Relaxed structures: Cu2HgGeSe2Te2

Films of Cu2HgGeSe2Te2 with (110) faces were cut to different thicknesses. Each has the bulk's composition, and bare surfaces. Indices refer to the conventional cell of the ordered crystal (Fmm2). The in-plane lattice was held at the bulk's, and all atoms relaxed.

The (110) surface of Cu2HgGeSe2Te2 (Fmm2), 6.0 Å film, relaxed in r2SCAN:
16
Lattice="6.008 0 0 0 11.4917 0 0 0 18.7867" pbc="T T F"
Se 1.539 1.635 6.306
Te 4.502 4.479 6.572
Ge 2.976 2.802 7.671
Cu 0.137 0.665 7.828
Cu 5.9 4.97 8.575
Hg 3.088 8.23 8.819
Se 4.114 0.983 8.95
Te 1.02 9.947 8.993
Te 1.969 4.201 9.794
Se 4.882 6.728 9.837
Hg 5.908 2.484 9.968
Cu 3.096 10.716 10.212
Cu 2.851 6.411 10.959
Ge 0.013 8.548 11.116
Te 4.495 10.225 12.214
Se 1.449 7.381 12.481

The (110) surface of Cu2HgGeSe2Te2 (Fmm2), 6.0 Å film, relaxed in PBEsol:
16
Lattice="5.9515 0 0 0 11.4368 0 0 0 18.7867" pbc="T T F"
Se 1.482 1.663 6.322
Te 4.486 4.458 6.613
Ge 2.946 2.787 7.708
Cu 0.135 0.675 7.862
Cu 5.864 4.915 8.612
Hg 3.052 8.184 8.795
Se 4.067 0.96 8.978
Te 0.986 9.907 8.957
Te 1.974 4.189 9.83
Se 4.845 6.679 9.808
Hg 5.859 2.466 9.991
Cu 3.048 10.634 10.175
Cu 2.825 6.393 10.925
Ge 0.014 8.506 11.078
Te 4.426 10.177 12.174
Se 1.478 7.381 12.465

The (110) surface of Cu2HgGeSe2Te2 (Fmm2), 8.9 Å film, relaxed in r2SCAN:
24
Lattice="6.008 0 0 0 11.4917 0 0 0 21.7625" pbc="T T F"
Te 5.051 3.847 6.618
Se 0.981 1.937 6.778
Hg 1.403 7.129 6.841
Ge 2.986 2.82 8.092
Cu 5.732 5.548 8.342
Cu 0.228 0.535 8.49
Te 1.476 9.983 9.232
Se 4.199 1.143 9.416
Se 4.557 7.312 9.404
Te 1.681 4.572 9.567
Hg 5.997 2.661 10.881
Cu 2.993 6.344 10.881
Ge 5.997 8.58 10.881
Cu 2.993 11.136 10.881
Te 4.306 4.572 12.196
Se 1.787 1.143 12.346
Se 1.43 7.312 12.359
Te 4.511 9.983 12.53
Cu 5.759 0.535 13.273
Cu 0.255 5.548 13.42
Ge 3.001 2.82 13.671
Hg 4.584 7.129 14.921
Se 5.005 1.937 14.985
Te 0.936 3.847 15.144

The (110) surface of Cu2HgGeSe2Te2 (Fmm2), 8.9 Å film, relaxed in PBEsol:
24
Lattice="5.9515 0 0 0 11.4368 0 0 0 21.7625" pbc="T T F"
Te 5.027 3.904 6.706
Se 0.964 2.003 6.797
Hg 1.701 7.064 7.342
Ge 2.949 2.839 8.145
Cu 0.265 0.596 8.507
Cu 5.689 5.54 8.462
Te 1.465 9.959 9.215
Se 4.133 1.051 9.367
Se 4.475 7.309 9.395
Te 1.601 4.473 9.729
Hg 5.941 2.403 10.881
Cu 2.965 6.303 10.881
Ge 5.941 8.566 10.881
Cu 2.965 11.058 10.881
Te 4.33 4.473 12.033
Se 1.797 1.051 12.396
Se 1.456 7.309 12.367
Te 4.466 9.959 12.548
Cu 5.666 0.596 13.255
Cu 0.242 5.54 13.3
Ge 2.981 2.839 13.617
Hg 4.23 7.064 14.421
Se 4.966 2.003 14.966
Te 0.904 3.904 15.057

The (110) surface of Cu2HgGeSe2Te2 (Fmm2), 11.9 Å film, relaxed in r2SCAN:
32
Lattice="6.008 0 0 0 11.4917 0 0 0 24.7383" pbc="T T F"
Te 5.094 3.792 6.568
Hg 1.284 7.13 6.698
Se 0.986 1.852 6.779
Ge 3.02 2.789 8.028
Cu 5.79 5.478 8.296
Cu 0.203 0.492 8.506
Te 1.515 9.976 9.192
Se 4.562 7.155 9.421
Se 4.2 1.211 9.45
Te 1.771 4.544 9.503
Ge 0.029 8.494 10.744
Hg 5.993 2.82 10.893
Cu 2.745 11.426 10.881
Cu 3.193 6.026 11.002
Se 1.394 7.049 12.22
Te 4.563 10.17 12.175
Se 1.583 1.303 12.518
Te 4.423 4.425 12.563
Cu 5.792 0.281 13.736
Hg 2.992 8.566 13.845
Cu 0.233 5.681 13.858
Ge 2.949 2.748 13.994
Te 1.206 10.29 15.235
Se 4.423 1.409 15.317
Se 4.786 6.957 15.288
Te 1.463 4.23 15.547
Cu 2.775 6.238 16.232
Cu 3.196 11.224 16.442
Ge 5.965 8.535 16.71
Hg 1.694 1.384 18.04
Se 1.992 7.598 17.959
Te 3.892 9.538 18.17

The (110) surface of Cu2HgGeSe2Te2 (Fmm2), 11.9 Å film, relaxed in PBEsol:
32
Lattice="5.9515 0 0 0 11.4368 0 0 0 24.7383" pbc="T T F"
Te 5.079 3.793 6.635
Se 0.977 1.85 6.83
Hg 1.384 7.138 6.974
Ge 3.002 2.783 8.081
Cu 5.746 5.464 8.36
Cu 0.239 0.504 8.566
Te 1.531 9.921 9.198
Se 4.49 7.133 9.417
Se 4.176 1.166 9.498
Te 1.739 4.506 9.587
Ge 0.025 8.462 10.76
Hg 5.914 2.75 10.89
Cu 2.69 11.378 10.901
Cu 3.19 5.999 11.008
Se 1.402 6.993 12.217
Te 4.492 10.134 12.185
Se 1.548 1.274 12.521
Te 4.409 4.416 12.554
Cu 5.711 0.28 13.73
Cu 0.26 5.66 13.838
Hg 2.987 8.468 13.849
Ge 2.925 2.744 13.978
Se 4.725 6.885 15.241
Te 1.21 10.225 15.152
Se 4.411 1.414 15.321
Te 1.419 4.202 15.54
Cu 2.711 6.223 16.173
Cu 3.155 11.182 16.378
Ge 5.899 8.501 16.657
Hg 1.566 1.419 17.765
Se 1.972 7.568 17.908
Te 3.822 9.511 18.103

The (110) surface of Cu2HgGeSe2Te2 (Fmm2), 14.9 Å film, relaxed in r2SCAN:
40
Lattice="6.008 0 0 0 11.4917 0 0 0 27.7141" pbc="T T F"
Te 5.092 3.777 6.557
Hg 1.259 7.123 6.699
Se 0.995 1.847 6.768
Ge 3.03 2.773 8.021
Cu 5.776 5.463 8.292
Cu 0.217 0.477 8.491
Te 1.536 9.958 9.17
Se 4.215 1.188 9.442
Se 4.548 7.135 9.431
Te 1.765 4.53 9.493
Ge 0.035 8.487 10.717
Hg 0.035 2.758 10.872
Cu 2.796 11.362 10.877
Cu 3.14 6.038 11.013
Se 1.358 7.094 12.244
Te 4.625 10.145 12.19
Se 1.591 1.198 12.505
Te 4.437 4.41 12.493
Cu 5.992 0.018 13.857
Ge 2.988 2.689 13.857
Cu 5.992 5.917 13.857
Hg 2.988 8.626 13.857
Se 4.386 1.198 15.209
Te 1.539 4.41 15.221
Se 4.618 7.094 15.47
Te 1.351 10.145 15.524
Cu 2.836 6.038 16.701
Hg 5.941 2.758 16.842
Cu 3.18 11.362 16.837
Ge 5.941 8.487 16.997
Te 4.212 4.53 18.221
Se 1.761 1.188 18.272
Se 1.429 7.135 18.283
Te 4.44 9.958 18.544
Cu 5.759 0.477 19.223
Cu 0.2 5.463 19.422
Ge 2.947 2.773 19.693
Se 4.981 1.847 20.946
Hg 4.718 7.123 21.015
Te 0.884 3.777 21.157

The (110) surface of Cu2HgGeSe2Te2 (Fmm2), 14.9 Å film, relaxed in PBEsol:
40
Lattice="5.9515 0 0 0 11.4368 0 0 0 27.7141" pbc="T T F"
Te 5.078 3.779 6.63
Se 0.99 1.848 6.827
Hg 1.314 7.147 6.974
Ge 3.016 2.767 8.078
Cu 5.725 5.446 8.368
Cu 0.255 0.489 8.556
Te 1.557 9.906 9.193
Se 4.194 1.146 9.493
Se 4.47 7.101 9.46
Te 1.736 4.498 9.576
Ge 0.034 8.453 10.746
Hg 0.019 2.695 10.869
Cu 2.755 11.314 10.912
Cu 3.114 6.011 11.052
Te 4.569 10.113 12.213
Se 1.354 7.043 12.279
Se 1.556 1.177 12.507
Te 4.417 4.389 12.487
Cu 5.936 0.015 13.857
Ge 2.96 2.681 13.857
Cu 5.936 5.88 13.857
Hg 2.96 8.559 13.857
Se 4.364 1.177 15.207
Te 1.503 4.389 15.227
Se 4.566 7.043 15.435
Te 1.351 10.113 15.501
Cu 2.806 6.011 16.662
Hg 5.901 2.695 16.846
Cu 3.165 11.314 16.802
Ge 5.886 8.453 16.968
Te 4.184 4.498 18.138
Se 1.726 1.146 18.221
Se 1.45 7.101 18.254
Te 4.363 9.906 18.521
Cu 5.665 0.489 19.158
Cu 0.195 5.446 19.346
Ge 2.904 2.767 19.636
Hg 4.606 7.147 20.74
Se 4.93 1.848 20.887
Te 0.842 3.779 21.084
